Relaxed structures: NaLiNb2O6

One point defect at a time was put into NaLiNb2O6: Li vacancy; Nb vacancy (site 1 of 2); Na-on-Nb antisite (site 2 of 2). The perfect cell has 40 atoms. Its lattice was held, and the atoms relaxed.

A neutral Li vacancy in NaLiNb2O6 (R3), 40-atom cell, spin-polarized, relaxed in LDA (Quantum ESPRESSO):
{"group": "R3", "cell": {"a": 10.544, "c": 13.68}, "sites": [["Li", "9b", 0.0018, 0.5017, 0.7846], ["Na", "3a", 0, 0, 0.2611], ["Na", "9b", 0.1665, 0.8323, 0.5958], ["Nb", "3a", 0, 0, 0.0006], ["Nb", "3a", 0, 0, 0.4968], ["Nb", "9b", 0.0018, 0.5009, 0.9995], ["Nb", "9b", 0.003, 0.5016, 0.4951], ["O", "9b", 0.0017, 0.3065, 0.7349], ["O", "9b", 0.0059, 0.796, 0.7314], ["O", "9b", 0.0061, 0.2124, 0.2312], ["O", "9b", 0.0064, 0.7138, 0.2309], ["O", "9b", 0.0252, 0.8629, 0.4005], ["O", "9b", 0.0448, 0.1655, 0.9042], ["O", "9b", 0.1668, 0.1401, 0.0699], ["O", "9b", 0.1727, 0.0457, 0.5656]]}

A neutral Nb vacancy (site 1 of 2) in NaLiNb2O6 (R3), 40-atom cell, spin-polarized, relaxed in LDA (Quantum ESPRESSO):
{"group": "R3", "cell": {"a": 10.544, "c": 13.68}, "sites": [["Li", "3a", 0, 0, 0.8383], ["Li", "9b", 0.1705, 0.3686, 0.0978], ["Na", "3a", 0, 0, 0.2301], ["Na", "9b", 0.1874, 0.8119, 0.5985], ["Nb", "3a", 0, 0, 0.4978], ["Nb", "9b", 0.0001, 0.4982, 0.9942], ["Nb", "9b", 0.0029, 0.4957, 0.4912], ["O", "9b", 0.0028, 0.305, 0.7369], ["O", "9b", 0.0125, 0.7969, 0.7174], ["O", "9b", 0.023, 0.831, 0.1182], ["O", "9b", 0.0309, 0.6353, 0.8779], ["O", "9b", 0.0312, 0.8657, 0.3954], ["O", "9b", 0.0862, 0.9118, 0.9036], ["O", "9b", 0.1234, 0.4474, 0.91], ["O", "9b", 0.1685, 0.0252, 0.5614]]}

A neutral Na-on-Nb antisite (site 2 of 2) in NaLiNb2O6 (R3), 40-atom cell, spin-polarized, relaxed in LDA (Quantum ESPRESSO):
{"group": "R3", "cell": {"a": 10.544, "c": 13.68}, "sites": [["Li", "3a", 0, 0, 0.7856], ["Li", "9b", 0.165, 0.8305, 0.1118], ["Na", "3a", 0, 0, 0.2806], ["Na", "3a", 0, 0, 0.4968], ["Na", "9b", 0.0033, 0.5033, 0.2622], ["Nb", "3a", 0, 0, 0.0024], ["Nb", "9b", 0.0035, 0.5045, 0.0055], ["Nb", "9b", 0.007, 0.5021, 0.4942], ["O", "9b", 0.0045, 0.2112, 0.2361], ["O", "9b", 0.0071, 0.8193, 0.7308], ["O", "9b", 0.0122, 0.8397, 0.3981], ["O", "9b", 0.0233, 0.3546, 0.4065], ["O", "9b", 0.0346, 0.1579, 0.8985], ["O", "9b", 0.0471, 0.6711, 0.9007], ["O", "9b", 0.1719, 0.1398, 0.0667], ["O", "9b", 0.1754, 0.4508, 0.2251]]}
